Sr2Sn2Bi (Cmmm)

The starting structure is a calculated one from the Alexandria database (agm005949891).

The geometry is from r2SCAN (our DFT code, 500 eV cutoff) under symmetry constraints. Single-point runs followed with AM05 (VASP). Values from PBEsol (our DFT code) and the machine-learned potential MACE-MPA-0 follow a separate relaxation.

Computing times, on virtual CPUs of a shared Intel Xeon server
Method | k-points | One run
r2SCAN (our DFT code) | 8×8×8 | 1.9 min on 2 CPUs
r2SCAN (VASP) | 8×8×8 | not given
PBEsol (our DFT code) | 8×8×8 | 2.2 min on 1 CPU
AM05 (VASP) | 8×8×8 | not given
mBEEF (VASP) | 8×8×8 | not given
LAK (VASP) | 8×8×8 | not given
HSE06 (our DFT code) | 7×7×7 | 2.1 min on 6 CPUs
MACE-MPA-0 | n/a | under 1 s on 1 CPU
One run is the wall time to compute the 5-atom cell from scratch, at fixed geometry with those k-points, plus any analysis of its bands, orbitals and charges, which differs between methods.

The density of states is a broadened average over interpolated bands, and can be 20% or more from the value at the Fermi level itself.

data_Sr2Sn2Bi
_symmetry_space_group_name_H-M 'Cmmm'
_symmetry_Int_Tables_number 65
_cell_length_a 4.55
_cell_length_b 16.015
_cell_length_c 4.636
_cell_angle_alpha 90
_cell_angle_beta 90
_cell_angle_gamma 90
loop_
_atom_site_label
_atom_site_fract_x
_atom_site_fract_y
_atom_site_fract_z
Sr1 0 0.1223 0
Sn1 0 0.3039 0.5
Bi1 0 0.5 0.5

Property | Method and value
Formation energy (eV/atom) | r2SCAN gives −0.699, PBEsol gives −0.649, MACE-MPA-0 gives −0.583
Volume per atom (Å³) | r2SCAN gives 33.78, PBEsol gives 32.51, MACE-MPA-0 gives 34.16
Density of states at E_F (states/eV per atom) | r2SCAN gives 0.31, PBEsol gives 0.37, AM05 gives 0.38
Highest phonon at Γ (cm⁻¹) | PBEsol gives 174, MACE-MPA-0 gives 152

It has no band gap in r2SCAN, and the states at the Fermi level are mainly Sn p and Bi p. It has none in HSE06 either. Local-orbital BLYP in the program SIESTA disagrees on the volume per atom, giving 36.63 Å³.

At 0 K, MACE-MPA-0 finds almost no stiffness against one strain.